Relaxed structures: NaVO2

In NaVO2, every V atom was replaced by Ti, Cr, In or Sb. Each began in the structure of NaVO2, and the atoms and the lattice relaxed within its symmetry.

NaSbO2 (R-3m), unstable to distortion according to a learned potential, relaxed in PBEsol (VASP):
{"group": "R-3m", "cell": {"a": 3.417, "c": 16.82}, "sites": [["Na", "3b", 0, 0, 0.5], ["O", "6c", 0, 0, 0.2573], ["Sb", "3a", 0, 0, 0]]}

NaCrO2 (C2/m), held on the lattice of NaVO2, spin-polarized, relaxed in PBEsol (VASP):
{"group": "C2/m", "cell": {"a": 5.074, "b": 2.906, "c": 5.7, "beta": 107.66}, "sites": [["Cr", "2a", 0, 0, 0], ["Na", "2d", 0, 0.5, 0.5], ["O", "4i", 0.2322, 0.5, 0.1981]]}
